Relaxed structures: ZnI2O6

Biaxial strain was applied to ZnI2O6 in the (001) plane. Positive strain is tensile. Indices refer to the conventional cell of the ordered crystal (P21). The atoms and the rest of the lattice relaxed, so that the only stress is the imposed one.

ZnI2O6 (P21), relaxed in AM05 (SIESTA) (doubtful: it relaxed to a cell whose proportions differ from the given one's by over 8%):
{"group": "P2_1", "cell": {"a": 5.535, "b": 4.74, "c": 9.476, "beta": 90.62}, "sites": [["I", "2a", 0.2619, 0.0341, 0.0724], ["I", "2a", 0.2665, 0.5285, 0.4045], ["O", "2a", 0.0233, 0.325, 0.8813], ["O", "2a", 0.0977, 0.2953, 0.2686], ["O", "2a", 0.1376, 0.3541, 0.5689], ["O", "2a", 0.3613, 0.7926, 0.9193], ["O", "2a", 0.4334, 0.8209, 0.5968], ["O", "2a", 0.4626, 0.838, 0.2075], ["Zn", "2a", 0.2327, 0.5745, 0.7468]]}

ZnI2O6 (P21), -1.5% biaxial strain in the (001) plane, relaxed in r2SCAN (VASP):
{"group": "P2_1", "cell": {"a": 5.414, "b": 5.042, "c": 9.53, "beta": 90.43}, "sites": [["I", "2a", 0.2608, 0.0132, 0.0688], ["I", "2a", 0.2662, 0.5012, 0.4005], ["O", "2a", 0.0164, 0.34, 0.8741], ["O", "2a", 0.0914, 0.2974, 0.2773], ["O", "2a", 0.1491, 0.3645, 0.5638], ["O", "2a", 0.3376, 0.7973, 0.9226], ["O", "2a", 0.4453, 0.8156, 0.6041], ["O", "2a", 0.4676, 0.8556, 0.196], ["Zn", "2a", 0.2339, 0.578, 0.7427]]}

ZnI2O6 (P21), -1.5% biaxial strain in the (001) plane, relaxed in PBEsol (VASP):
{"group": "P2_1", "cell": {"a": 5.385, "b": 4.94, "c": 9.455, "beta": 90.44}, "sites": [["I", "2a", 0.2619, 0.0209, 0.0691], ["I", "2a", 0.2661, 0.5087, 0.4017], ["O", "2a", 0.0214, 0.3357, 0.8798], ["O", "2a", 0.0951, 0.2983, 0.2723], ["O", "2a", 0.1393, 0.3609, 0.5647], ["O", "2a", 0.3501, 0.798, 0.9209], ["O", "2a", 0.4412, 0.8142, 0.599], ["O", "2a", 0.4631, 0.8502, 0.2009], ["Zn", "2a", 0.2328, 0.576, 0.7439]]}

ZnI2O6 (P21), -1.5% biaxial strain in the (001) plane, relaxed in AM05 (SIESTA) (doubtful: it relaxed to a cell whose proportions differ from the given one's by over 8%):
{"group": "P2_1", "cell": {"a": 5.452, "b": 4.669, "c": 9.595, "beta": 90.41}, "sites": [["I", "2a", 0.2598, 0.0375, 0.073], ["I", "2a", 0.2632, 0.5336, 0.4054], ["O", "2a", 0.0278, 0.3214, 0.8809], ["O", "2a", 0.0945, 0.2985, 0.2702], ["O", "2a", 0.1364, 0.3503, 0.5682], ["O", "2a", 0.359, 0.7926, 0.9214], ["O", "2a", 0.4331, 0.8198, 0.597], ["O", "2a", 0.4598, 0.8356, 0.2072], ["Zn", "2a", 0.2357, 0.5737, 0.745]]}

ZnI2O6 (P21), -0.75% biaxial strain in the (001) plane, relaxed in r2SCAN (VASP):
{"group": "P2_1", "cell": {"a": 5.455, "b": 5.081, "c": 9.474, "beta": 90.48}, "sites": [["I", "2a", 0.2623, 0.0136, 0.0679], ["I", "2a", 0.268, 0.4981, 0.4002], ["O", "2a", 0.0138, 0.3427, 0.8752], ["O", "2a", 0.0928, 0.2962, 0.2767], ["O", "2a", 0.1498, 0.3655, 0.5646], ["O", "2a", 0.3383, 0.7994, 0.9208], ["O", "2a", 0.4462, 0.8131, 0.6038], ["O", "2a", 0.4687, 0.8572, 0.1952], ["Zn", "2a", 0.2317, 0.5772, 0.7442]]}

ZnI2O6 (P21), -0.75% biaxial strain in the (001) plane, relaxed in PBEsol (VASP):
{"group": "P2_1", "cell": {"a": 5.426, "b": 4.978, "c": 9.396, "beta": 90.48}, "sites": [["I", "2a", 0.2628, 0.0202, 0.0684], ["I", "2a", 0.2677, 0.506, 0.4012], ["O", "2a", 0.0192, 0.338, 0.8804], ["O", "2a", 0.0965, 0.2969, 0.2716], ["O", "2a", 0.1401, 0.3625, 0.5653], ["O", "2a", 0.3507, 0.7987, 0.9195], ["O", "2a", 0.442, 0.813, 0.5988], ["O", "2a", 0.464, 0.8514, 0.2005], ["Zn", "2a", 0.2318, 0.5762, 0.7448]]}

ZnI2O6 (P21), -0.75% biaxial strain in the (001) plane, relaxed in AM05 (SIESTA) (doubtful: it relaxed to a cell whose proportions differ from the given one's by over 8%):
{"group": "P2_1", "cell": {"a": 5.493, "b": 4.704, "c": 9.535, "beta": 90.49}, "sites": [["I", "2a", 0.2608, 0.0355, 0.0728], ["I", "2a", 0.2648, 0.531, 0.4049], ["O", "2a", 0.0256, 0.323, 0.881], ["O", "2a", 0.0961, 0.297, 0.2694], ["O", "2a", 0.137, 0.3523, 0.5686], ["O", "2a", 0.3602, 0.7922, 0.9204], ["O", "2a", 0.4331, 0.8209, 0.597], ["O", "2a", 0.4611, 0.8367, 0.2075], ["Zn", "2a", 0.2345, 0.5743, 0.7458]]}

ZnI2O6 (P21), +0.75% biaxial strain in the (001) plane, relaxed in r2SCAN (VASP):
{"group": "P2_1", "cell": {"a": 5.538, "b": 5.158, "c": 9.372, "beta": 90.55}, "sites": [["I", "2a", 0.264, 0.0132, 0.0664], ["I", "2a", 0.2711, 0.4925, 0.3995], ["O", "2a", 0.0097, 0.3476, 0.8767], ["O", "2a", 0.0955, 0.2933, 0.2759], ["O", "2a", 0.1514, 0.3682, 0.5661], ["O", "2a", 0.3388, 0.8018, 0.9179], ["O", "2a", 0.4483, 0.8089, 0.6028], ["O", "2a", 0.4702, 0.8602, 0.194], ["Zn", "2a", 0.2295, 0.5773, 0.7461]]}

ZnI2O6 (P21), +0.75% biaxial strain in the (001) plane, relaxed in PBEsol (VASP):
{"group": "P2_1", "cell": {"a": 5.508, "b": 5.053, "c": 9.293, "beta": 90.62}, "sites": [["I", "2a", 0.2648, 0.0192, 0.0672], ["I", "2a", 0.2713, 0.5007, 0.4003], ["O", "2a", 0.0146, 0.3426, 0.8815], ["O", "2a", 0.0997, 0.2939, 0.2704], ["O", "2a", 0.1419, 0.3659, 0.5663], ["O", "2a", 0.3514, 0.8002, 0.917], ["O", "2a", 0.4434, 0.81, 0.5979], ["O", "2a", 0.4661, 0.8544, 0.1997], ["Zn", "2a", 0.2291, 0.5761, 0.7467]]}

ZnI2O6 (P21), +0.75% biaxial strain in the (001) plane, relaxed in AM05 (SIESTA) (doubtful: it relaxed to a cell whose proportions differ from the given one's by over 8%):
{"group": "P2_1", "cell": {"a": 5.577, "b": 4.775, "c": 9.422, "beta": 90.72}, "sites": [["I", "2a", 0.2629, 0.0324, 0.0721], ["I", "2a", 0.2683, 0.5256, 0.404], ["O", "2a", 0.0211, 0.3267, 0.8816], ["O", "2a", 0.0994, 0.294, 0.2677], ["O", "2a", 0.1382, 0.3558, 0.5692], ["O", "2a", 0.3626, 0.7927, 0.9185], ["O", "2a", 0.4335, 0.8211, 0.5966], ["O", "2a", 0.4637, 0.8394, 0.2078], ["Zn", "2a", 0.2308, 0.5753, 0.7477]]}

ZnI2O6 (P21), +1.5% biaxial strain in the (001) plane, relaxed in r2SCAN (VASP):
{"group": "P2_1", "cell": {"a": 5.579, "b": 5.196, "c": 9.321, "beta": 90.54}, "sites": [["I", "2a", 0.2645, 0.0132, 0.0657], ["I", "2a", 0.2725, 0.4897, 0.3991], ["O", "2a", 0.0082, 0.3501, 0.8776], ["O", "2a", 0.0966, 0.292, 0.2756], ["O", "2a", 0.1521, 0.3696, 0.5669], ["O", "2a", 0.339, 0.8035, 0.9163], ["O", "2a", 0.4496, 0.8065, 0.6024], ["O", "2a", 0.4701, 0.8616, 0.1933], ["Zn", "2a", 0.2295, 0.5768, 0.7472]]}

ZnI2O6 (P21), +1.5% biaxial strain in the (001) plane, relaxed in PBEsol (VASP):
{"group": "P2_1", "cell": {"a": 5.549, "b": 5.091, "c": 9.243, "beta": 90.7}, "sites": [["I", "2a", 0.2657, 0.0189, 0.0666], ["I", "2a", 0.2733, 0.498, 0.3998], ["O", "2a", 0.0123, 0.3448, 0.8821], ["O", "2a", 0.1016, 0.2923, 0.2699], ["O", "2a", 0.1429, 0.3677, 0.5668], ["O", "2a", 0.3515, 0.801, 0.9157], ["O", "2a", 0.4439, 0.8084, 0.5972], ["O", "2a", 0.4671, 0.8561, 0.1992], ["Zn", "2a", 0.2276, 0.5759, 0.7478]]}

ZnI2O6 (P21), +1.5% biaxial strain in the (001) plane, relaxed in AM05 (SIESTA) (doubtful: it relaxed to a cell whose proportions differ from the given one's by over 8%):
{"group": "P2_1", "cell": {"a": 5.618, "b": 4.811, "c": 9.371, "beta": 90.81}, "sites": [["I", "2a", 0.2638, 0.0312, 0.0717], ["I", "2a", 0.2703, 0.5231, 0.4036], ["O", "2a", 0.019, 0.3289, 0.8818], ["O", "2a", 0.1009, 0.293, 0.267], ["O", "2a", 0.1391, 0.3575, 0.5695], ["O", "2a", 0.3633, 0.7925, 0.9177], ["O", "2a", 0.4338, 0.8208, 0.5965], ["O", "2a", 0.4646, 0.841, 0.2077], ["Zn", "2a", 0.2293, 0.575, 0.7486]]}

ZnI2O6 (P21), +1.5% biaxial strain in the (001) plane, other dimensions held, relaxed in r2SCAN (VASP):
{"group": "P2_1", "cell": {"a": 5.579, "b": 5.196, "c": 9.423, "beta": 90.55}, "sites": [["I", "2a", 0.2638, 0.0125, 0.0665], ["I", "2a", 0.2717, 0.489, 0.3999], ["O", "2a", 0.0086, 0.3508, 0.8758], ["O", "2a", 0.0944, 0.2925, 0.2779], ["O", "2a", 0.1545, 0.3692, 0.5668], ["O", "2a", 0.3361, 0.8022, 0.9187], ["O", "2a", 0.4504, 0.8058, 0.6036], ["O", "2a", 0.4705, 0.863, 0.193], ["Zn", "2a", 0.2301, 0.5779, 0.7465]]}

ZnI2O6 (P21), +1.5% biaxial strain in the (001) plane, other dimensions held, relaxed in PBEsol (VASP):
{"group": "P2_1", "cell": {"a": 5.549, "b": 5.091, "c": 9.344, "beta": 90.55}, "sites": [["I", "2a", 0.2651, 0.0185, 0.0673], ["I", "2a", 0.2725, 0.4965, 0.4007], ["O", "2a", 0.0134, 0.3462, 0.8809], ["O", "2a", 0.0996, 0.2929, 0.2722], ["O", "2a", 0.1447, 0.3671, 0.5671], ["O", "2a", 0.3492, 0.8009, 0.9177], ["O", "2a", 0.4449, 0.8065, 0.5983], ["O", "2a", 0.4667, 0.8574, 0.1986], ["Zn", "2a", 0.2291, 0.5769, 0.7474]]}

ZnI2O6 (P21), +1.5% biaxial strain in the (001) plane, other dimensions held, relaxed in AM05 (SIESTA) (doubtful: it relaxed to a cell whose proportions differ from the given one's by over 8%):
{"group": "P2_1", "cell": {"a": 5.618, "b": 4.811, "c": 9.475, "beta": 90.62}, "sites": [["I", "2a", 0.2635, 0.0306, 0.0725], ["I", "2a", 0.2693, 0.5203, 0.4046], ["O", "2a", 0.0205, 0.3307, 0.8816], ["O", "2a", 0.0995, 0.2937, 0.2689], ["O", "2a", 0.1398, 0.3574, 0.5701], ["O", "2a", 0.3619, 0.7932, 0.9192], ["O", "2a", 0.4348, 0.818, 0.5968], ["O", "2a", 0.4638, 0.8427, 0.2074], ["Zn", "2a", 0.231, 0.5764, 0.7486]]}
